Relaxed structures: Sn2Si4C5Ge

One point defect at a time was put into Sn2Si4C5Ge: Si vacancy (site 2 of 4); Si vacancy (site 4 of 4); Sn vacancy (site 2 of 2). The perfect cell has 24 atoms. Its lattice was held, and the atoms relaxed.

A neutral Si vacancy (site 2 of 4) in Sn2Si4C5Ge (Pm), 24-atom cell, relaxed in PBE (VASP):
23
Lattice="0 -6.6548 0 5.9063 -3.3274 0.0565 0.0802 3.3274 8.4668" pbc="T T T"
C 3.025 -8.313 0.032
C 3.025 -4.996 0.032
C 5.709 -6.655 0.166
Si 2.835 -4.978 1.937
Si 2.835 -1.676 1.937
Si 0.153 -3.327 1.965
C 1.973 -3.327 2.525
C 2.328 -6.655 2.658
Ge 5.01 -4.659 2.883
Ge 5.01 -1.996 2.883
Sn 2.078 0 4.843
Sn 2.035 -3.327 4.857
Si 4.973 -4.97 5.306
Si 4.973 -1.685 5.306
C 0.911 -1.651 5.621
C 0.911 1.651 5.621
C 4.122 0 5.898
C 4.11 -3.327 5.969
Sn 0.995 -1.692 7.815
Sn 0.995 1.692 7.815
Si 3.995 -3.327 7.915
Si 3.975 0 7.875
C 5.708 0 8.495

A neutral Si vacancy (site 4 of 4) in Sn2Si4C5Ge (Pm), 24-atom cell, relaxed in PBE (VASP):
23
Lattice="0 -6.6548 0 5.9063 -3.3274 0.0565 0.0802 3.3274 8.4668" pbc="T T T"
C 2.994 -8.077 0.109
C 5.775 -6.655 0.115
C 2.994 -5.232 0.109
C 0.029 0 0.143
Si 2.801 -5.009 1.928
Si 0.169 -3.327 1.897
Si 2.801 -1.646 1.928
Si 0.286 0 1.906
C 1.962 -3.327 2.483
C 2.003 -6.655 2.632
Ge 4.846 -4.942 3.018
Ge 4.846 -1.713 3.018
Sn 2.041 -3.327 4.836
Sn 2.037 0 4.855
Si 4.959 -5 5.36
Si 4.959 -1.655 5.36
C 4.105 -6.655 5.585
C 0.905 -1.668 5.612
C 0.905 1.668 5.612
C 4.115 -3.327 5.955
Sn 1.107 -1.666 7.75
Sn 1.107 1.666 7.75
Si 4.054 -3.327 7.896

A neutral Sn vacancy (site 2 of 2) in Sn2Si4C5Ge (Pm), 24-atom cell, relaxed in PBE (VASP):
23
Lattice="0 -6.6548 0 5.9063 -3.3274 0.0565 0.0802 3.3274 8.4668" pbc="T T T"
C 5.755 -6.645 0.134
C 3.108 -4.991 0.068
C 5.755 -3.337 0.134
C 3.327 -8.319 0.162
Si 0.283 -3.208 1.82
Si 0.283 -0.12 1.82
Si 2.851 -4.991 1.932
Si 2.859 -1.664 1.888
C 2.063 -6.695 2.498
C 2.063 -3.287 2.498
Ge 5.156 -8.319 3.117
Ge 4.872 -4.991 3.074
Sn 1.949 -3.331 4.808
Sn 1.949 0.003 4.808
C 0.568 -4.991 4.857
Si 4.92 -4.991 5.412
Si 4.785 -1.664 5.555
C 0.873 -1.664 5.658
C 4.014 -3.362 6.024
C 4.014 0.034 6.024
Sn 1.097 -1.664 7.806
Si 4.061 -3.338 7.983
Si 4.061 0.011 7.983
